LaIrZn (P-6m2)

The starting structure is a calculated one from the Alexandria database (agm003160900).

r2SCAN: meta-GGA DFT (our DFT code), gave the structure
PBEsol: plane-wave DFT (our DFT code), relaxed for itself

Computing times, on virtual CPUs of a shared AMD EPYC server
Method | k-points | One run
r2SCAN (our DFT code) | 10×10×9 | 22 s on 1 CPU
r2SCAN (VASP) | 10×10×9 | not given
PBEsol (our DFT code) | 10×10×9 | 15 s on 1 CPU
LAK (VASP) | 10×10×9 | not given
OFR2 (VASP) | 10×10×9 | not given
HSE06 (our DFT code) | 8×8×7 | 40 s on 2 CPUs
RPA@r2SCAN (VASP) | n/a | not given
One run is the wall time to compute the 3-atom cell from scratch, at fixed geometry with those k-points, plus any analysis of its bands, orbitals and charges, which differs between methods. The RPA's time for a cell covers about twenty starts of its program, on the primitive cell and several k-meshes, which count as one run.

The plasma energy is the unscreened one, from the bands' slopes on the Fermi surface, which was sampled on a fine grid of its own, and not on the k-mesh. It is not the plasmon's energy, which is shifted by transitions between bands. Among metals that have been measured, Drude fits to optical data mostly come within 10% of such values for simple and noble metals. They are up to about 40% lower for transition metals and their compounds, and lower still for strongly correlated ones. The mean over directions is a root mean square. Spin-orbit coupling can matter with Ir: in tests on metals with 5d elements, it lowered the plasma energy by 5% typically and 17% at most. The product ρλ of resistivity and mean free path follows from the Fermi surface alone, which was sampled on a fine grid of its own, and not on the k-mesh. It assumes one mean free path λ for all electrons, and gives neither ρ nor λ by itself. The smaller it is, the less resistivity a thin film's or wire's surfaces add. As a guide to real films it is rough: among metals that have been measured, fits to resistivity against thickness match it for some, and are larger for most, at times tenfold. The mean over directions is a harmonic one, and can be far from the value in any one direction: here the values in the basal plane and along c differ by a factor of up to 1.6. Spin-orbit coupling can matter with Ir: in tests on W and Pt, it raised ρλ by 10 to 25%.

Property | Method and value
Formation energy (eV/atom) | r2SCAN gives −0.606, PBEsol gives −0.475
Volume per atom (Å³) | r2SCAN gives 21.96, PBEsol gives 21.21
Drude plasma energy (mean over directions), in eV | r2SCAN gives 3.38, PBEsol gives 3.33
Resistivity times mean free path, ρλ (mean over directions), in 10⁻¹⁶ Ω m² | r2SCAN gives 22.2, PBEsol gives 21.8

It has no band gap in r2SCAN. It has none in HSE06 either.

At 0 K, PBEsol finds almost no stiffness against one strain, though local-orbital optB88-vdW in the program CP2K finds no imaginary vibration at the zone centre. The RPA's numerical error is about 5 meV per atom in a crystal with a clear gap and 15 in one without, or at times three times that, so it doesn't resolve smaller differences. In RPA@r2SCAN (VASP), at the r2SCAN geometry, this crystal's formation energy from the elements is −0.506 eV/atom.

The crystal is hexagonal (P-6m2). Its primitive cell in fractional coordinates:
a, b, c = 4.335, 4.335, 4.049 Å; α, β, γ = 90°, 90°, 120°
Zn 0.6667 0.3333 0.5
La 0 0 0
Ir 0.3333 0.6667 0.5